Computed properties of HfPtS2Te2 (P2/m)

The starting structure is that of HfS2 (P-3m1), with half of the Hf replaced by Pt and half of the S replaced by Te in one ordered arrangement.

How was it computed?
The DFT code relaxed the cell in PBE+D3(BJ), with the DFT code's soft PAW datasets, plane waves to 420 eV, Gaussian smearing of 0.1 eV.

Computing times, on virtual CPUs of a shared Intel Xeon (Granite Rapids) server
Method | k-points | One run
PBE+D3(BJ) | 6×10×6 | 3.8 min on 1 CPU
One run is the wall time to compute the 6-atom cell from scratch, at fixed geometry with those k-points, plus any analysis of its bands, orbitals and charges, which differs between methods.

A machine-learned potential finds that this structure, once disturbed, distorts and gains at least 41 meV per atom. The density of states is a broadened average over interpolated bands, and can be 20% or more from the value at the Fermi level itself. The formation energy's elemental references include the S8 molecule.

What does the calculation predict?
Formation energy (eV/atom): PBE+D3(BJ) gives −0.687
Volume per atom (Å³): PBE+D3(BJ) gives 22.57
Density of states at E_F (states/eV per atom): PBE+D3(BJ) gives 0.24

It has no band gap in PBE+D3(BJ).

Where are the atoms?
data_HfPtS2Te2
_symmetry_space_group_name_H-M 'P2/m'
_symmetry_Int_Tables_number 10
_cell_length_a 6.071
_cell_length_b 3.668
_cell_length_c 6.094
_cell_angle_alpha 90
_cell_angle_beta 93.72
_cell_angle_gamma 90
loop_
_atom_site_label
_atom_site_fract_x
_atom_site_fract_y
_atom_site_fract_z
S1 0.1565 0.5 0.2128
Te1 0.317 0 0.6726
Hf1 0.5 0.5 0
Pt1 0 0 0